Crystal record: Rb3KNa4S4 (I4mm)

Rb3KNa4S4 was modelled from KNaS (P4/nmm) by replacing 75% of the K by Rb in an ordered pattern.

r2SCAN: meta-GGA DFT (our DFT code), gave the structure
HSE06: hybrid DFT (our DFT code), at the r2SCAN geometry
PBEsol: plane-wave DFT (our DFT code), relaxed for itself
MACE-MPA-0: machine-learned potential, relaxed for itself

Computing times, on virtual CPUs of a shared AMD EPYC server
Method | k-points | One run
r2SCAN (our DFT code) | 4×4×4 | 61 s on 1 CPU
PBEsol (our DFT code) | 4×4×4 | 27 s on 1 CPU
MS0 (VASP) | 4×4×4 | not given
HSE06 (our DFT code) | 3×3×3 | 37 s on 2 CPUs
DSH (our DFT code) | 3×3×3 | 59 s on 2 CPUs
MACE-MPA-0 | n/a | under 1 s on 1 CPU
One run is the wall time to compute the 12-atom cell from scratch, at fixed geometry with those k-points, plus any analysis of its bands, orbitals and charges, which differs between methods. One run of DSH (our DFT code) leaves out the run for its permittivity.

The formation energy's elemental references include the S8 molecule.

The crystal is tetragonal, I4mm (No. 107), with a = 6.605 Å, c = 15.034 Å. Its sites are Na 8c (0.249, 0.249, 0.2499); S 4b (0, 1/2, 0.1463), 2a (0, 0, 0.3565), 2a (0, 0, 0.8510); Rb 4b (0, 1/2, 0.4257), 2a (0, 0, 0.0725); K 2a (0, 0, 0.5766).

Property | r2SCAN | HSE06 | PBEsol | MACE-MPA-0
Band gap (eV) | 2.99 | 3.40 | 2.37 | n/a
Formation energy (eV/atom) | −1.293 | n/a | −1.092 | −1.070
Volume per atom (Å³) | 27.33 | n/a | 26.75 | 28.03
Mean static permittivity | 8.0 | n/a | 8.9 | n/a
Bulk modulus (GPa) | n/a | n/a | 25 | 24
Harmonic-mean electron mass (m_e) | 0.306 | n/a | 0.277 | n/a
Harmonic-mean hole mass (m_e) | 1.47 | n/a | 1.34 | n/a
Long-wavelength refractive index | 1.81 | n/a | 1.91 | n/a
Shear modulus (GPa) | n/a | n/a | 13 | 11

In r2SCAN the gap is indirect; the valence edge is mainly S p; the conduction edge is mainly Rb s and S s. The hybrid DSH in our DFT code disagrees on the band gap, giving 4.70 eV.

At 0 K, r2SCAN finds no imaginary vibration at the zone centre.